Relaxed structures: YSc4Ir5

Biaxial strain was applied to YSc4Ir5 in the (001) plane. Positive strain is tensile. The atoms and the rest of the lattice relaxed, so that the only stress is the imposed one.

YSc4Ir5 (P4/mmm), relaxed in BEEF-vdW (VASP) (doubtful: the k-mesh, or the interpolation on it, may be too coarse):
{"group": "P4/mmm", "cell": {"a": 3.198, "c": 17.163}, "sites": [["Ir", "1d", 0.5, 0.5, 0.5], ["Ir", "2h", 0.5, 0.5, 0.1133], ["Ir", "2h", 0.5, 0.5, 0.3063], ["Sc", "2g", 0, 0, 0.2075], ["Sc", "2g", 0, 0, 0.4027], ["Y", "1a", 0, 0, 0]]}

YSc4Ir5 (P4/mmm), +0.8% biaxial strain in the (001) plane, relaxed in r2SCAN (VASP) (doubtful: the k-mesh, or the interpolation on it, may be too coarse):
{"group": "P4/mmm", "cell": {"a": 3.204, "c": 16.993}, "sites": [["Ir", "1d", 0.5, 0.5, 0.5], ["Ir", "2h", 0.5, 0.5, 0.1135], ["Ir", "2h", 0.5, 0.5, 0.3064], ["Sc", "2g", 0, 0, 0.2074], ["Sc", "2g", 0, 0, 0.4025], ["Y", "1a", 0, 0, 0]]}

YSc4Ir5 (P4/mmm), +0.8% biaxial strain in the (001) plane, relaxed in PBEsol (VASP) (doubtful: the k-mesh, or the interpolation on it, may be too coarse):
{"group": "P4/mmm", "cell": {"a": 3.173, "c": 16.871}, "sites": [["Ir", "1d", 0.5, 0.5, 0.5], ["Ir", "2h", 0.5, 0.5, 0.1134], ["Ir", "2h", 0.5, 0.5, 0.3064], ["Sc", "2g", 0, 0, 0.2074], ["Sc", "2g", 0, 0, 0.4026], ["Y", "1a", 0, 0, 0]]}

YSc4Ir5 (P4/mmm), +0.8% biaxial strain in the (001) plane, relaxed in BEEF-vdW (VASP) (doubtful: the k-mesh, or the interpolation on it, may be too coarse):
{"group": "P4/mmm", "cell": {"a": 3.223, "c": 17.07}, "sites": [["Ir", "1d", 0.5, 0.5, 0.5], ["Ir", "2h", 0.5, 0.5, 0.1135], ["Ir", "2h", 0.5, 0.5, 0.3065], ["Sc", "2g", 0, 0, 0.2076], ["Sc", "2g", 0, 0, 0.4027], ["Y", "1a", 0, 0, 0]]}

YSc4Ir5 (P4/mmm), +1.6% biaxial strain in the (001) plane, relaxed in r2SCAN (VASP) (doubtful: the k-mesh, or the interpolation on it, may be too coarse):
{"group": "P4/mmm", "cell": {"a": 3.229, "c": 16.88}, "sites": [["Ir", "1d", 0.5, 0.5, 0.5], ["Ir", "2h", 0.5, 0.5, 0.1137], ["Ir", "2h", 0.5, 0.5, 0.3065], ["Sc", "2g", 0, 0, 0.2074], ["Sc", "2g", 0, 0, 0.4025], ["Y", "1a", 0, 0, 0]]}

YSc4Ir5 (P4/mmm), +1.6% biaxial strain in the (001) plane, relaxed in PBEsol (VASP) (doubtful: the k-mesh, or the interpolation on it, may be too coarse):
{"group": "P4/mmm", "cell": {"a": 3.198, "c": 16.718}, "sites": [["Ir", "1d", 0.5, 0.5, 0.5], ["Ir", "2h", 0.5, 0.5, 0.1135], ["Ir", "2h", 0.5, 0.5, 0.3065], ["Sc", "2g", 0, 0, 0.2076], ["Sc", "2g", 0, 0, 0.4026], ["Y", "1a", 0, 0, 0]]}

YSc4Ir5 (P4/mmm), +1.6% biaxial strain in the (001) plane, relaxed in BEEF-vdW (VASP) (doubtful: the k-mesh, or the interpolation on it, may be too coarse):
{"group": "P4/mmm", "cell": {"a": 3.249, "c": 16.923}, "sites": [["Ir", "1d", 0.5, 0.5, 0.5], ["Ir", "2h", 0.5, 0.5, 0.1136], ["Ir", "2h", 0.5, 0.5, 0.3066], ["Sc", "2g", 0, 0, 0.2079], ["Sc", "2g", 0, 0, 0.4027], ["Y", "1a", 0, 0, 0]]}

YSc4Ir5 (P4/mmm), +2.4% biaxial strain in the (001) plane, relaxed in r2SCAN (VASP) (doubtful: the k-mesh, or the interpolation on it, may be too coarse):
{"group": "P4/mmm", "cell": {"a": 3.254, "c": 16.681}, "sites": [["Ir", "1d", 0.5, 0.5, 0.5], ["Ir", "2h", 0.5, 0.5, 0.1138], ["Ir", "2h", 0.5, 0.5, 0.3066], ["Sc", "2g", 0, 0, 0.2079], ["Sc", "2g", 0, 0, 0.4028], ["Y", "1a", 0, 0, 0]]}

YSc4Ir5 (P4/mmm), +2.4% biaxial strain in the (001) plane, relaxed in PBEsol (VASP) (doubtful: the k-mesh, or the interpolation on it, may be too coarse):
{"group": "P4/mmm", "cell": {"a": 3.223, "c": 16.513}, "sites": [["Ir", "1d", 0.5, 0.5, 0.5], ["Ir", "2h", 0.5, 0.5, 0.1134], ["Ir", "2h", 0.5, 0.5, 0.3064], ["Sc", "2g", 0, 0, 0.2076], ["Sc", "2g", 0, 0, 0.4027], ["Y", "1a", 0, 0, 0]]}

YSc4Ir5 (P4/mmm), +2.4% biaxial strain in the (001) plane, relaxed in BEEF-vdW (VASP) (doubtful: the k-mesh, or the interpolation on it, may be too coarse):
{"group": "P4/mmm", "cell": {"a": 3.275, "c": 16.725}, "sites": [["Ir", "1d", 0.5, 0.5, 0.5], ["Ir", "2h", 0.5, 0.5, 0.1134], ["Ir", "2h", 0.5, 0.5, 0.3064], ["Sc", "2g", 0, 0, 0.2075], ["Sc", "2g", 0, 0, 0.4026], ["Y", "1a", 0, 0, 0]]}

YSc4Ir5 (P4/mmm), +2.4% biaxial strain in the (001) plane, other dimensions held, relaxed in r2SCAN (VASP) (doubtful: the k-mesh, or the interpolation on it, may be too coarse):
{"group": "P4/mmm", "cell": {"a": 3.254, "c": 17.083}, "sites": [["Ir", "1d", 0.5, 0.5, 0.5], ["Ir", "2h", 0.5, 0.5, 0.1139], ["Ir", "2h", 0.5, 0.5, 0.3066], ["Sc", "2g", 0, 0, 0.2074], ["Sc", "2g", 0, 0, 0.4025], ["Y", "1a", 0, 0, 0]]}

YSc4Ir5 (P4/mmm), +2.4% biaxial strain in the (001) plane, other dimensions held, relaxed in PBEsol (VASP) (doubtful: the k-mesh, or the interpolation on it, may be too coarse):
{"group": "P4/mmm", "cell": {"a": 3.223, "c": 16.965}, "sites": [["Ir", "1d", 0.5, 0.5, 0.5], ["Ir", "2h", 0.5, 0.5, 0.1138], ["Ir", "2h", 0.5, 0.5, 0.3066], ["Sc", "2g", 0, 0, 0.2076], ["Sc", "2g", 0, 0, 0.4027], ["Y", "1a", 0, 0, 0]]}

YSc4Ir5 (P4/mmm), +2.4% biaxial strain in the (001) plane, other dimensions held, relaxed in BEEF-vdW (VASP) (doubtful: the k-mesh, or the interpolation on it, may be too coarse):
{"group": "P4/mmm", "cell": {"a": 3.275, "c": 17.162}, "sites": [["Ir", "1d", 0.5, 0.5, 0.5], ["Ir", "2h", 0.5, 0.5, 0.1138], ["Ir", "2h", 0.5, 0.5, 0.3067], ["Sc", "2g", 0, 0, 0.2078], ["Sc", "2g", 0, 0, 0.4028], ["Y", "1a", 0, 0, 0]]}
